Relaxed structures: In2GaP3

One point defect at a time was put into strained In2GaP3: Ga-on-P antisite (next to 2 Ga and 2 In); Ga-on-In antisite. The perfect cell has 30 atoms. Its lattice was held, and the atoms relaxed.

In2GaP3 (I-4m2), under -1% of biaxial strain in the (001) plane (on the ordered crystal's own axes), relaxed in PBEsol (VASP):
{"group": "I-4m2", "cell": {"a": 4.005, "c": 17.436}, "sites": [["Ga", "2b", 0, 0, 0.5], ["In", "4e", 0, 0, 0.1625], ["P", "2d", 0, 0.5, 0.75], ["P", "4f", 0, 0.5, 0.0744]]}

A neutral Ga-on-P antisite (next to 2 Ga and 2 In) in In2GaP3 (I-4m2), under -1% of biaxial strain in the (001) plane (on the ordered crystal's own axes), 30-atom cell, relaxed in PBEsol (VASP):
30
Lattice="-8.0104 4.0052 0 -4.0052 -8.0104 0 -2.0026 6.0078 8.7179" pbc="T T T"
Ga -10.013 -2.003 0.023
Ga -6.008 -4.005 1.051
P -9.841 -3.99 1.32
P -1.986 -0.09 1.284
P -10.185 -0.015 1.32
P -6.025 0.09 1.284
In -8.078 0.031 2.781
In -4.005 0 2.815
In -7.943 3.974 2.781
In -7.852 -4.031 3.001
In -4.163 -3.98 3.001
P -7.982 -1.936 4.344
P -8.039 5.942 4.344
P -3.977 -1.949 4.415
P -4.034 1.949 4.415
P -8.01 2.003 4.352
In -6.008 6.008 5.807
In -6.001 -1.994 5.896
In -9.975 2.04 5.933
In -6.045 1.965 5.933
In -10.019 5.999 5.896
P -10.03 -0.041 7.356
P -5.991 4.046 7.356
P -10.013 8.01 7.431
P -6.009 -0.047 7.455
P -10.012 4.052 7.455
Ga -8.058 -0.121 8.699
Ga -4.033 3.956 8.698
Ga -7.963 4.126 8.699
Ga -7.982 8.059 8.698

A neutral Ga-on-In antisite in In2GaP3 (I-4m2), under -1% of biaxial strain in the (001) plane (on the ordered crystal's own axes), 30-atom cell, relaxed in PBEsol (VASP):
30
Lattice="-8.0104 4.0052 0 -4.0052 -8.0104 0 -2.0026 6.0078 8.7179" pbc="T T T"
P -10.013 -4.005 1.296
P -6.023 -3.991 1.28
P -10.033 -0.015 1.313
P -5.988 0.015 1.313
P -1.987 -0.014 1.28
In -8.01 0 2.829
In -8.004 -4.037 2.855
In -4.039 -4.019 2.857
In -3.971 0.014 2.857
In -8.017 4.037 2.855
P -8.046 -2.007 4.354
P -4.005 -2.003 4.366
P -7.974 2.007 4.354
P -3.88 1.996 4.446
P -8.136 6.014 4.446
In -6.029 -2.044 5.877
In -9.992 2.044 5.877
In -5.963 1.986 5.883
Ga -10.013 6.008 5.897
In -6.052 6.025 5.883
P -10.007 4.115 7.346
P -10.019 7.901 7.346
P -10.016 0.029 7.416
P -6.005 -0.029 7.416
P -6.008 4.005 7.411
Ga -8.01 0 8.714
Ga -11.996 4.013 8.699
Ga -8.016 4.034 8.699
Ga -4 3.976 8.699
Ga -8.03 8.003 8.699
